Relaxed structures: Ru

In pure Ru, every Ru atom was replaced by Mg or Os. Each began in the structure of Ru, and the atoms and the lattice relaxed within its symmetry.

Mg (P63/mmc), relaxed in vdW-DF-cx (SIESTA):
{"group": "P6_3/mmc", "cell": {"a": 3.196, "c": 5.172}, "sites": [["Mg", "2c", "1/3", "2/3", 0.25]]}

Os (P63/mmc), relaxed in vdW-DF-cx (SIESTA):
{"group": "P6_3/mmc", "cell": {"a": 2.736, "c": 4.325}, "sites": [["Os", "2c", "1/3", "2/3", 0.25]]}
